Relaxed structures: GeSi7

In GeSi7, every Ge atom was replaced by C or Sn. Each began in the structure of GeSi7, and the atoms and the lattice relaxed within its symmetry.

GeSi7 (I-42m), relaxed in PBEsol (VASP):
{"group": "I-42m", "cell": {"a": 5.461, "c": 10.921}, "sites": [["Ge", "2a", 0, 0, 0], ["Si", "2b", 0, 0, 0.5], ["Si", "4d", 0, 0.5, 0.25], ["Si", "8i", 0.2465, 0.2465, 0.3737]]}

GeSi7 (I-42m), relaxed in LDA (SIESTA):
{"group": "I-42m", "cell": {"a": 5.453, "c": 10.907}, "sites": [["Ge", "2a", 0, 0, 0], ["Si", "2b", 0, 0, 0.5], ["Si", "4d", 0, 0.5, 0.25], ["Si", "8i", 0.2463, 0.2463, 0.3736]]}

CSi7 (I-42m), relaxed in PBEsol (VASP):
{"group": "I-42m", "cell": {"a": 5.169, "c": 10.222}, "sites": [["C", "2a", 0, 0, 0], ["Si", "2b", 0, 0, 0.5], ["Si", "4d", 0, 0.5, 0.25], ["Si", "8i", 0.2125, 0.2125, 0.8868]]}

SnSi7 (I-42m), relaxed in PBEsol (VASP):
{"group": "I-42m", "cell": {"a": 5.569, "c": 11.114}, "sites": [["Si", "2b", 0, 0, 0.5], ["Si", "4d", 0, 0.5, 0.25], ["Si", "8i", 0.2332, 0.2332, 0.3688], ["Sn", "2a", 0, 0, 0]]}

SnSi7 (I-42m), relaxed in LDA (SIESTA):
{"group": "I-42m", "cell": {"a": 5.559, "c": 11.097}, "sites": [["Si", "2b", 0, 0, 0.5], ["Si", "4d", 0, 0.5, 0.25], ["Si", "8i", 0.2335, 0.2335, 0.3689], ["Sn", "2a", 0, 0, 0]]}

SnSi7 (I-42m), held on the lattice of GeSi7, relaxed in PBEsol (VASP):
{"group": "I-42m", "cell": {"a": 5.461, "c": 10.921}, "sites": [["Si", "2b", 0, 0, 0.5], ["Si", "4d", 0, 0.5, 0.25], ["Si", "8i", 0.2328, 0.2328, 0.3685], ["Sn", "2a", 0, 0, 0]]}
